Relaxed structures: Fe3AlH

A uniaxial stress strained Fe3AlH along [110]. Positive strain is tensile. Indices refer to the conventional cell of the ordered crystal (Pm-3m). The atoms and the rest of the lattice relaxed, so that the only stress is the imposed one.

Fe3AlH (Pm-3m), -0.8% uniaxial strain along [110], spin-polarized, relaxed in PBEsol (Quantum ESPRESSO):
{"group": "Cmmm", "cell": {"a": 5.099, "b": 5.139, "c": 3.657}, "sites": [["Al", "2c", 0, 0.5, 0.5], ["Fe", "2d", 0, 0, 0.5], ["Fe", "4e", 0.25, 0.25, 0], ["H", "2a", 0, 0, 0]]}

Fe3AlH (Pm-3m), -1.6% uniaxial strain along [110], spin-polarized, relaxed in PBEsol (Quantum ESPRESSO):
{"group": "Cmmm", "cell": {"a": 5.058, "b": 5.138, "c": 3.677}, "sites": [["Al", "2c", 0, 0.5, 0.5], ["Fe", "2d", 0, 0, 0.5], ["Fe", "4e", 0.25, 0.25, 0], ["H", "2a", 0, 0, 0]]}

Fe3AlH (Pm-3m), -2.4% uniaxial strain along [110], spin-polarized, relaxed in PBEsol (Quantum ESPRESSO):
{"group": "Cmmm", "cell": {"a": 5.017, "b": 5.14, "c": 3.694}, "sites": [["Al", "2c", 0, 0.5, 0.5], ["Fe", "2d", 0, 0, 0.5], ["Fe", "4e", 0.25, 0.25, 0], ["H", "2a", 0, 0, 0]]}

Fe3AlH (Pm-3m), -2.4% uniaxial strain along [110], other dimensions held, spin-polarized, relaxed in PBEsol (Quantum ESPRESSO):
{"group": "Cmmm", "cell": {"a": 5.017, "b": 5.14, "c": 3.635}, "sites": [["Al", "2c", 0, 0.5, 0.5], ["Fe", "2d", 0, 0, 0.5], ["Fe", "4e", 0.25, 0.25, 0], ["H", "2a", 0, 0, 0]]}
